Relaxed structures: MgPbSn4Se6

Shear strain was applied to MgPbSn4Se6 between [001] and [010]. The strain is the decrease of the right angle between them, in hundredths of a radian. Indices refer to the conventional cell of the ordered crystal (P2/m). On the hexagonal axes of the simpler crystal in which Mg and Pb aren't told apart, [001] is of the type <0001> and [010] is of the type <11-20>. Only the atoms relaxed in the strained cells.

MgPbSn4Se6 (P2/m), relaxed in SCAN+rVV10 (VASP):
{"group": "P2/m", "cell": {"a": 7.361, "b": 4.199, "c": 10.241, "beta": 90.5}, "sites": [["Mg", "1a", 0, 0, 0], ["Pb", "1e", 0.5, 0.5, 0], ["Se", "1c", 0, 0, 0.5], ["Se", "1h", 0.5, 0.5, 0.5], ["Se", "2m", 0.3071, 0, 0.1584], ["Se", "2n", 0.1481, 0.5, 0.8458], ["Sn", "2m", 0.327, 0, 0.6651], ["Sn", "2n", 0.1632, 0.5, 0.3257]]}

MgPbSn4Se6 (P2/m), relaxed in HISS (our DFT code):
{"group": "P2/m", "cell": {"a": 7.365, "b": 4.23, "c": 10.335, "beta": 90.21}, "sites": [["Mg", "1a", 0, 0, 0], ["Pb", "1e", 0.5, 0.5, 0], ["Se", "1c", 0, 0, 0.5], ["Se", "1h", 0.5, 0.5, 0.5], ["Se", "2m", 0.3051, 0, 0.156], ["Se", "2n", 0.1507, 0.5, 0.8438], ["Sn", "2m", 0.323, 0, 0.6614], ["Sn", "2n", 0.1636, 0.5, 0.3227]]}

MgPbSn4Se6 (P2/m), relaxed in LDA (CP2K):
{"group": "P2/m", "cell": {"a": 7.215, "b": 4.145, "c": 10.102, "beta": 90.2}, "sites": [["Mg", "1a", 0, 0, 0], ["Pb", "1e", 0.5, 0.5, 0], ["Se", "1c", 0, 0, 0.5], ["Se", "1h", 0.5, 0.5, 0.5], ["Se", "2m", 0.3163, 0, 0.1631], ["Se", "2n", 0.1508, 0.5, 0.8444], ["Sn", "2m", 0.3314, 0, 0.6692], ["Sn", "2n", 0.1645, 0.5, 0.331]]}

MgPbSn4Se6 (P2/m), +1.2% shear strain between [001] and [010], relaxed in r2SCAN (our DFT code):
{"group": "P-1", "cell": {"a": 4.225, "b": 7.374, "c": 10.303, "alpha": 89.61, "beta": 89.31, "gamma": 90.0}, "sites": [["Mg", "1a", 0, 0, 0], ["Pb", "1e", 0.5, 0.5, 0], ["Se", "1b", 0, 0, 0.5], ["Se", "1h", 0.5, 0.5, 0.5], ["Se", "2i", 0.0002, 0.3079, 0.8405], ["Se", "2i", 0.4952, 0.8512, 0.8446], ["Sn", "2i", 0.0004, 0.673, 0.6654], ["Sn", "2i", 0.4995, 0.8364, 0.3268]]}

MgPbSn4Se6 (P2/m), +1.2% shear strain between [001] and [010], relaxed in PBEsol (our DFT code):
{"group": "P-1", "cell": {"a": 4.181, "b": 7.288, "c": 10.181, "alpha": 89.68, "beta": 89.31, "gamma": 90.0}, "sites": [["Mg", "1a", 0, 0, 0], ["Pb", "1e", 0.5, 0.5, 0], ["Se", "1b", 0, 0, 0.5], ["Se", "1h", 0.5, 0.5, 0.5], ["Se", "2i", 0.0001, 0.3124, 0.8374], ["Se", "2i", 0.4961, 0.8514, 0.8451], ["Sn", "2i", 0.0004, 0.3305, 0.3309], ["Sn", "2i", 0.4998, 0.8359, 0.3307]]}

MgPbSn4Se6 (P2/m), +1.2% shear strain between [001] and [010], relaxed in HISS (our DFT code):
{"group": "P-1", "cell": {"a": 4.23, "b": 7.365, "c": 10.338, "alpha": 89.78, "beta": 89.31, "gamma": 90.0}, "sites": [["Mg", "1a", 0, 0, 0], ["Pb", "1e", 0.5, 0.5, 0], ["Se", "1b", 0, 0, 0.5], ["Se", "1h", 0.5, 0.5, 0.5], ["Se", "2i", 0.0002, 0.695, 0.1559], ["Se", "2i", 0.4935, 0.8491, 0.8436], ["Sn", "2i", 0.0014, 0.6772, 0.6613], ["Sn", "2i", 0.499, 0.8364, 0.3227]]}

MgPbSn4Se6 (P2/m), +1.2% shear strain between [001] and [010], relaxed in LDA (CP2K):
{"group": "P-1", "cell": {"a": 4.146, "b": 7.214, "c": 10.101, "alpha": 89.8, "beta": 89.31, "gamma": 90.0}, "sites": [["Mg", "1a", 0, 0, 0], ["Pb", "1e", 0.5, 0.5, 0], ["Se", "1b", 0, 0, 0.5], ["Se", "1h", 0.5, 0.5, 0.5], ["Se", "2i", 0.0001, 0.3163, 0.8369], ["Se", "2i", 0.4963, 0.8492, 0.8443], ["Sn", "2i", 0.0002, 0.3315, 0.3308], ["Sn", "2i", 0.4999, 0.8355, 0.3311]]}

MgPbSn4Se6 (P2/m), +2.4% shear strain between [001] and [010], relaxed in r2SCAN (our DFT code):
{"group": "P-1", "cell": {"a": 4.225, "b": 7.374, "c": 10.303, "alpha": 89.61, "beta": 88.62, "gamma": 89.99}, "sites": [["Mg", "1a", 0, 0, 0], ["Pb", "1e", 0.5, 0.5, 0], ["Se", "1b", 0, 0, 0.5], ["Se", "1h", 0.5, 0.5, 0.5], ["Se", "2i", 0.0004, 0.3079, 0.8406], ["Se", "2i", 0.4903, 0.851, 0.8444], ["Sn", "2i", 0.0007, 0.6731, 0.6654], ["Sn", "2i", 0.499, 0.8363, 0.3268]]}

MgPbSn4Se6 (P2/m), +2.4% shear strain between [001] and [010], relaxed in PBEsol (our DFT code):
{"group": "P-1", "cell": {"a": 4.181, "b": 7.288, "c": 10.182, "alpha": 89.68, "beta": 88.62, "gamma": 89.99}, "sites": [["Mg", "1a", 0, 0, 0], ["Pb", "1e", 0.5, 0.5, 0], ["Se", "1b", 0, 0, 0.5], ["Se", "1h", 0.5, 0.5, 0.5], ["Se", "2i", 0.0002, 0.3123, 0.8375], ["Se", "2i", 0.4923, 0.8513, 0.8449], ["Sn", "2i", 0.0008, 0.3305, 0.3309], ["Sn", "2i", 0.4996, 0.8359, 0.3307]]}

MgPbSn4Se6 (P2/m), +2.4% shear strain between [001] and [010], relaxed in HISS (our DFT code):
{"group": "P-1", "cell": {"a": 4.23, "b": 7.365, "c": 10.338, "alpha": 89.78, "beta": 88.62, "gamma": 89.99}, "sites": [["Mg", "1a", 0, 0, 0], ["Pb", "1e", 0.5, 0.5, 0], ["Se", "1b", 0, 0, 0.5], ["Se", "1h", 0.5, 0.5, 0.5], ["Se", "2i", 0.0003, 0.6954, 0.1557], ["Se", "2i", 0.4871, 0.8488, 0.8432], ["Sn", "2i", 0.0028, 0.6773, 0.6614], ["Sn", "2i", 0.4981, 0.8362, 0.3227]]}

MgPbSn4Se6 (P2/m), +2.4% shear strain between [001] and [010], relaxed in LDA (CP2K):
{"group": "P-1", "cell": {"a": 4.146, "b": 7.214, "c": 10.102, "alpha": 89.8, "beta": 88.62, "gamma": 89.99}, "sites": [["Mg", "1a", 0, 0, 0], ["Pb", "1e", 0.5, 0.5, 0], ["Se", "1b", 0, 0, 0.5], ["Se", "1h", 0.5, 0.5, 0.5], ["Se", "2i", 0.0003, 0.3162, 0.8369], ["Se", "2i", 0.4926, 0.8491, 0.8441], ["Sn", "2i", 0.0004, 0.3314, 0.3307], ["Sn", "2i", 0.4998, 0.8355, 0.3311]]}

MgPbSn4Se6 (P2/m), +3.6% shear strain between [001] and [010], relaxed in r2SCAN (our DFT code):
{"group": "P-1", "cell": {"a": 4.225, "b": 7.374, "c": 10.304, "alpha": 89.61, "beta": 87.94, "gamma": 89.99}, "sites": [["Mg", "1a", 0, 0, 0], ["Pb", "1e", 0.5, 0.5, 0], ["Se", "1b", 0, 0, 0.5], ["Se", "1h", 0.5, 0.5, 0.5], ["Se", "2i", 0.0006, 0.3077, 0.8407], ["Se", "2i", 0.4855, 0.8508, 0.8441], ["Sn", "2i", 0.001, 0.6732, 0.6655], ["Sn", "2i", 0.4985, 0.8361, 0.3269]]}

MgPbSn4Se6 (P2/m), +3.6% shear strain between [001] and [010], relaxed in PBEsol (our DFT code):
{"group": "P-1", "cell": {"a": 4.181, "b": 7.288, "c": 10.183, "alpha": 89.68, "beta": 87.94, "gamma": 89.99}, "sites": [["Mg", "1a", 0, 0, 0], ["Pb", "1e", 0.5, 0.5, 0], ["Se", "1b", 0, 0, 0.5], ["Se", "1h", 0.5, 0.5, 0.5], ["Se", "2i", 0.0003, 0.3122, 0.8375], ["Se", "2i", 0.4884, 0.8511, 0.8446], ["Sn", "2i", 0.0012, 0.3305, 0.3309], ["Sn", "2i", 0.4994, 0.8358, 0.3308]]}

MgPbSn4Se6 (P2/m), +3.6% shear strain between [001] and [010], relaxed in SCAN+rVV10 (VASP):
{"group": "P-1", "cell": {"a": 4.199, "b": 7.362, "c": 10.245, "alpha": 89.48, "beta": 87.94, "gamma": 89.99}, "sites": [["Mg", "1a", 0, 0, 0], ["Pb", "1e", 0.5, 0.5, 0], ["Se", "1b", 0, 0, 0.5], ["Se", "1h", 0.5, 0.5, 0.5], ["Se", "2i", 0.0006, 0.3068, 0.8417], ["Se", "2i", 0.4849, 0.8514, 0.8451], ["Sn", "2i", 0.0007, 0.6727, 0.6653], ["Sn", "2i", 0.4999, 0.8369, 0.326]]}

MgPbSn4Se6 (P2/m), +3.6% shear strain between [001] and [010], relaxed in HISS (our DFT code):
{"group": "P-1", "cell": {"a": 4.23, "b": 7.365, "c": 10.339, "alpha": 89.78, "beta": 87.94, "gamma": 89.99}, "sites": [["Mg", "1a", 0, 0, 0], ["Pb", "1e", 0.5, 0.5, 0], ["Se", "1b", 0, 0, 0.5], ["Se", "1h", 0.5, 0.5, 0.5], ["Se", "2i", 0.0002, 0.6957, 0.1556], ["Se", "2i", 0.4809, 0.8484, 0.8426], ["Sn", "2i", 0.0039, 0.6774, 0.6614], ["Sn", "2i", 0.4973, 0.836, 0.3228]]}

MgPbSn4Se6 (P2/m), +3.6% shear strain between [001] and [010], relaxed in LDA (CP2K):
{"group": "P-1", "cell": {"a": 4.146, "b": 7.214, "c": 10.103, "alpha": 89.8, "beta": 87.94, "gamma": 89.99}, "sites": [["Mg", "1a", 0, 0, 0], ["Pb", "1e", 0.5, 0.5, 0], ["Se", "1b", 0, 0, 0.5], ["Se", "1h", 0.5, 0.5, 0.5], ["Se", "2i", 0.0004, 0.3162, 0.837], ["Se", "2i", 0.4889, 0.8489, 0.8439], ["Sn", "2i", 0.0007, 0.3314, 0.3307], ["Sn", "2i", 0.4997, 0.8354, 0.3311]]}
